Monoclinic Dy2Mn4NiSi4 from first principles

The starting structure is that of Pr2Ni5B4 (C2/m), with Pr replaced by Dy, the Ni on one of its sites replaced by Mn, and B replaced by Si.

Method
VASP relaxed the atoms and the lattice in PBE, with PBE PAW potentials (Si, Mn_pv, Ni_pv, Dy_3), a 520 eV cutoff, Gaussian smearing of 0.1 eV and 6×6×5 k-points along the computed cell's own vectors. The spins are collinear and spin–orbit coupling is left out, so no moment has an orbital part. An atom's moment is the part within a sphere round it, so the atoms' moments needn't add up to the cell's. In a test, such moments on V to Ni lay typically 0.2 to 0.4 μB from measured ordered moments. In a test, a search of spin orders like the one below ended with antiparallel spins for three in four known antiferromagnets, and with parallel ones for seven in eight ferromagnets.

Computing times, on virtual CPUs of a shared Intel Xeon server
Method | k-points | Work | Runs | Total CPU time
PBE (VASP) | 6×6×5 | 1 cell of 11 atoms, relaxed | 8 | 5.5 h
A total includes any relaxation, mostly from another method's geometry, and further runs for band edges, spin states, other properties or references, whose cells and meshes can differ.

A machine-learned potential finds that the relaxed structure, once disturbed, distorts and gains about 30 meV per atom or more. The atoms moved far, or the cell changed much in shape, as it relaxed. So its bonds may not be those of the starting structure. The 4f electrons of Dy are frozen in the core, as in Dy³⁺, so no computed moment includes theirs. By Hund's rules the free ion has 10 μB, from spin and orbit together, and a crystal's field can lower that. The PBE formation energy is against the pure elements, each relaxed by the same method, and has no fitted corrections. In a test on known compounds, such values lay typically 0.05 eV per atom from measured enthalpies, and over 0.18 in one case of ten. It doesn't show whether the crystal is stable against other compounds.

Structure
The crystal is monoclinic, C2/m (No. 12), with a = 10.822 Å, b = 5.330 Å, c = 7.872 Å, β = 131.8°. These and the sites are of the conventional cell, and the computed one has 11 atoms.

Element | Site | Position | Spin moment in PBE, without the 4f electrons of Dy (μB)
Si | 4i | 0.2240, 0, 0.5238 | −0.06
Si | 4i | 0.6961, 0, 0.1168 | −0.05
Mn | 8j | 0.0262, 0.2472, 0.1874 | 2.24
Ni | 2c | 0, 0, 1/2 | 0.00
Dy | 4i | 0.3097, 0, 0.2542 | −0.16

Results
Property | Method and value
Net spin moment of the 11-atom cell, without the 4f electrons of Dy | PBE gives 8.54 μB
Formation energy | PBE gives −0.283 eV/atom
Volume | PBE gives 15.39 Å³ per atom

In PBE the state given has parallel spins, and no gap or one of under 0.1 eV. Its spins started with sizes of 4 μB on Mn and 1.5 μB on Ni. The crystal was first relaxed from a start with parallel spins, and two other patterns of signs were then tried at that geometry. The first state is the one given. The nearest other had antiparallel spins that cancel, and lay 3 meV per atom of Mn above it. So small a difference leaves the true order open. The relaxation kept the symmetry of the atoms and their starting spins. Any distortions of under 0.02 Å were then averaged out.